Relaxed structures: TaSe2

The amount of P in TaSe2 was varied, by putting it in place of one Se atom (site 4 of 4) in cells of 24 and 6 atoms. In each cell the atoms and the lattice relaxed.

TaSe2 (R3m), relaxed in rev-vdW-DF2 (CP2K):
{"group": "R3m", "cell": {"a": 3.476, "c": 38.037}, "sites": [["Se", "3a", 0, 0, 0.2898], ["Se", "3a", 0, 0, 0.4557], ["Se", "3a", 0, 0, 0.5436], ["Se", "3a", 0, 0, 0.7106], ["Ta", "3a", 0, 0, 0.0002], ["Ta", "3a", 0, 0, 0.1663]]}

P substituting for Se (site 4 of 4) in TaSe2 (R3m), 6.25% P, relaxed in r2SCAN+D3(BJ) (our DFT code):
{"group": "R3m", "cell": {"a": 6.932, "c": 37.532}, "sites": [["P", "3a", 0, 0, 0.2918], ["Se", "3a", 0, 0, 0.4584], ["Se", "3a", 0, 0, 0.5433], ["Se", "3a", 0, 0, 0.708], ["Se", "9b", 0.0005, 0.5003, 0.2887], ["Se", "9b", 0.0009, 0.5005, 0.5456], ["Se", "9b", 0.0017, 0.5008, 0.7097], ["Se", "9b", 0.0031, 0.5015, 0.4567], ["Ta", "3a", 0, 0, 0.8348], ["Ta", "3a", 0, 0, 0.9986], ["Ta", "9b", 0.0125, 0.5062, 0.9983], ["Ta", "9b", 0.013, 0.5065, 0.8344]]}

P substituting for Se (site 4 of 4) in TaSe2 (R3m), 6.25% P, relaxed in rVV10 (our DFT code):
{"group": "R3m", "cell": {"a": 7.022, "c": 37.808}, "sites": [["P", "3a", 0, 0, 0.2914], ["Se", "3a", 0, 0, 0.4578], ["Se", "3a", 0, 0, 0.5437], ["Se", "3a", 0, 0, 0.7086], ["Se", "9b", 0.0007, 0.5004, 0.5461], ["Se", "9b", 0.0008, 0.5004, 0.2882], ["Se", "9b", 0.0018, 0.5009, 0.7104], ["Se", "9b", 0.0031, 0.5016, 0.4561], ["Ta", "3a", 0, 0, 0.8347], ["Ta", "3a", 0, 0, 0.9986], ["Ta", "9b", 0.0129, 0.5064, 0.8343], ["Ta", "9b", 0.0134, 0.5067, 0.9984]]}

P substituting for Se (site 4 of 4) in TaSe2 (R3m), 6.25% P, relaxed in HSE06+D3(BJ) (our DFT code):
{"group": "R3m", "cell": {"a": 6.795, "c": 35.889}, "sites": [["P", "3a", 0, 0, 0.2889], ["Se", "3a", 0, 0, 0.4566], ["Se", "3a", 0, 0, 0.5453], ["Se", "3a", 0, 0, 0.7103], ["Se", "9b", 0.0008, 0.5004, 0.2862], ["Se", "9b", 0.0012, 0.5006, 0.7119], ["Se", "9b", 0.0037, 0.5018, 0.4547], ["Se", "9b", 0.1668, 0.3335, 0.8813], ["Ta", "3a", 0, 0, 0.8352], ["Ta", "3a", 0, 0, 0.9986], ["Ta", "9b", 0.0108, 0.5054, 0.9981], ["Ta", "9b", 0.014, 0.507, 0.8346]]}

P substituting for Se (site 4 of 4) in TaSe2 (R3m), 6.25% P, relaxed in rev-vdW-DF2 (CP2K):
{"group": "R3m", "cell": {"a": 6.945, "c": 37.767}, "sites": [["P", "3a", 0, 0, 0.7086], ["Se", "3a", 0, 0, 0.2917], ["Se", "3a", 0, 0, 0.4562], ["Se", "3a", 0, 0, 0.542], ["Se", "9b", 0.1668, 0.3336, 0.7874], ["Se", "9b", 0.1669, 0.3338, 0.045], ["Se", "9b", 0.1674, 0.3348, 0.6233], ["Se", "9b", 0.168, 0.336, 0.8769], ["Ta", "3a", 0, 0, 0.0014], ["Ta", "3a", 0, 0, 0.1651], ["Ta", "9b", 0.1724, 0.3448, 0.4989], ["Ta", "9b", 0.1727, 0.3455, 0.3351]]}

P substituting for Se (site 4 of 4) in TaSe2 (R3m), 25% P, relaxed in r2SCAN+D3(BJ) (our DFT code):
6
Lattice="-3.451 0 0 -1.7255 2.9887 0 1.7255 -0.9962 -12.2679" pbc="T T T"
Se 0 0 -10.773
Se -1.726 0.996 -7.662
Ta 0 0 -6.007
Se -1.726 0.996 -4.349
P -3.451 1.992 -1.642
Ta 0 0 -0.221

P substituting for Se (site 4 of 4) in TaSe2 (R3m), 25% P, relaxed in rVV10 (our DFT code):
6
Lattice="-3.5006 0 0 -1.7503 3.0316 0 1.7503 -1.0105 -12.4163" pbc="T T T"
Se 0 0 -10.871
Se -1.75 1.011 -7.789
Ta 0 0 -6.1
Se -1.75 1.011 -4.408
P -3.501 2.021 -1.645
Ta 0 0 -0.211

P substituting for Se (site 4 of 4) in TaSe2 (R3m), 25% P, relaxed in HSE06+D3(BJ) (our DFT code):
6
Lattice="-3.3743 0 0 -1.6871 2.9222 0 1.6871 -0.9741 -11.7224" pbc="T T T"
Se 0 0 -10.208
Se -1.687 0.974 -7.399
Ta 0 0 -5.735
Se -1.687 0.974 -4.064
P -3.374 1.948 -1.677
Ta 0 0 -0.206

P substituting for Se (site 4 of 4) in TaSe2 (R3m), 25% P, relaxed in rev-vdW-DF2 (CP2K):
6
Lattice="-3.4577 0 0 -1.7288 2.9944 0 1.7288 -0.9981 -12.3107" pbc="T T T"
Se 0 0 -10.797
Se -1.729 0.998 -7.703
Ta 0 0 -6.023
Se -1.729 0.998 -4.341
P -3.458 1.996 -1.669
Ta 0 0 -0.226
